Crystal record: Li2Ta2O3Te3 (R3)

This crystal was modelled from Li2Nb2O3S3 (R3; itself made from LiTaO3 by substitution) by replacing S by Te, then replacing Nb by Ta.

Structure relaxed by PBEsol in the program VASP. Relaxed separately: the machine-learned potential MACE-MPA-0.

Computing times, on virtual CPUs of a shared server
Method | k-points | One run
PBEsol (VASP) | 6×6×6 | 2.2 min on 2 CPUs
r2SCAN (VASP) | 6×6×6 | 4.1 min on 4 CPUs
MACE-MPA-0 | n/a | under 1 s on 1 CPU
One run is the wall time to compute the 10-atom cell from scratch, at fixed geometry with those k-points, plus any analysis of its bands, orbitals and charges, which differs between methods.

A machine-learned potential finds that this structure, once disturbed, distorts and gains at least 140 meV per atom. The density of states is a broadened average over interpolated bands, and can be 20% or more from the value at the Fermi level itself.

Property | PBEsol | MACE-MPA-0
Formation energy (eV/atom) | −1.251 | n/a
Volume per atom (Å³) | 18.40 | 19.73
Density of states at E_F (states/eV per atom) | 0.44 | n/a

It has no band gap in PBEsol, and the states at the Fermi level are mainly Ta d and Te p.

At 0 K, MACE-MPA-0 finds a vibration that is very soft or unstable.

data_Li2Ta2O3Te3
_symmetry_space_group_name_H-M 'R3'
_symmetry_Int_Tables_number 146
_cell_length_a 5.983
_cell_length_b 5.983
_cell_length_c 17.805
_cell_angle_alpha 90
_cell_angle_beta 90
_cell_angle_gamma 120
loop_
_atom_site_label
_atom_site_fract_x
_atom_site_fract_y
_atom_site_fract_z
Li1 0 0 0.7238
Li2 0 0 0.1818
O1 0.2181 0.3262 0.0993
Te1 0.0125 0.3488 0.2683
Ta1 0 0 0.0392
Ta2 0 0 0.4759